Relaxed structures: TaNbN2

Films of TaNbN2 with (11-20) faces were cut to different thicknesses. Each has the bulk's composition, and bare surfaces. The in-plane lattice was held at the bulk's, and all atoms relaxed.

The (11-20) surface of TaNbN2 (P-6m2), 4.4 Å film, relaxed in PBEsol (VASP):
12
Lattice="5.7316 0 0 0 5.0747 0 0 0 15.9299" pbc="T T F"
N 1.432 0.746 6.636
N 4.3 0.746 6.636
Nb 2.866 4.316 6.579
Ta 0 4.369 6.593
Ta 0 1.682 7.965
Nb 2.866 1.676 7.965
N 1.42 3.369 7.965
N 4.312 3.369 7.965
N 1.432 0.746 9.294
N 4.3 0.746 9.294
Ta 0 4.369 9.337
Nb 2.866 4.316 9.35

The (11-20) surface of TaNbN2 (P-6m2), 5.9 Å film, relaxed in PBEsol (VASP):
16
Lattice="5.7316 0 0 0 5.0747 0 0 0 17.3948" pbc="T T F"
Nb 2.866 4.333 6.594
Ta 0 4.356 6.609
N 1.428 0.729 6.663
N 4.304 0.729 6.663
Ta 0 1.696 7.93
Nb 2.866 1.693 7.937
N 1.422 3.381 7.929
N 4.31 3.381 7.929
N 1.422 0.843 9.466
N 4.31 0.843 9.466
Ta 0 4.233 9.465
Nb 2.866 4.231 9.457
N 1.428 3.267 10.732
N 4.304 3.267 10.732
Ta 0 1.819 10.785
Nb 2.866 1.796 10.801

The (11-20) surface of TaNbN2 (P-6m2), 7.3 Å film, relaxed in PBEsol (VASP):
20
Lattice="5.7316 0 0 0 5.0747 0 0 0 18.8598" pbc="T T F"
Ta 0 4.348 6.596
Nb 2.866 4.324 6.584
N 1.428 0.723 6.664
N 4.304 0.723 6.664
Ta 0 1.695 7.937
Nb 2.866 1.692 7.943
N 1.425 3.375 7.945
N 4.306 3.375 7.945
N 1.416 0.881 9.43
N 4.315 0.881 9.43
Ta 0 4.242 9.43
Nb 2.866 4.237 9.43
Ta 0 1.695 10.923
Nb 2.866 1.692 10.917
N 1.425 3.375 10.915
N 4.306 3.375 10.915
N 1.428 0.723 12.196
N 4.304 0.723 12.196
Ta 0 4.348 12.263
Nb 2.866 4.324 12.276

The (11-20) surface of TaNbN2 (P-6m2), 8.8 Å film, relaxed in PBEsol (VASP):
24
Lattice="5.7316 0 0 0 5.0747 0 0 0 20.3247" pbc="T T F"
Ta 0 4.343 6.593
Nb 2.866 4.32 6.583
N 1.426 0.718 6.654
N 4.305 0.718 6.654
Ta 0 1.691 7.93
Nb 2.866 1.69 7.934
N 1.424 3.373 7.957
N 4.307 3.373 7.957
N 1.423 0.868 9.435
N 4.309 0.868 9.435
Ta 0 4.244 9.435
Nb 2.866 4.242 9.433
Ta 0 1.706 10.89
Nb 2.866 1.704 10.892
N 1.423 3.405 10.89
N 4.309 3.405 10.89
N 1.424 0.836 12.368
N 4.307 0.836 12.368
Ta 0 4.228 12.395
Nb 2.866 4.227 12.391
Ta 0 1.806 13.731
Nb 2.866 1.782 13.742
N 1.426 3.255 13.67
N 4.305 3.255 13.67
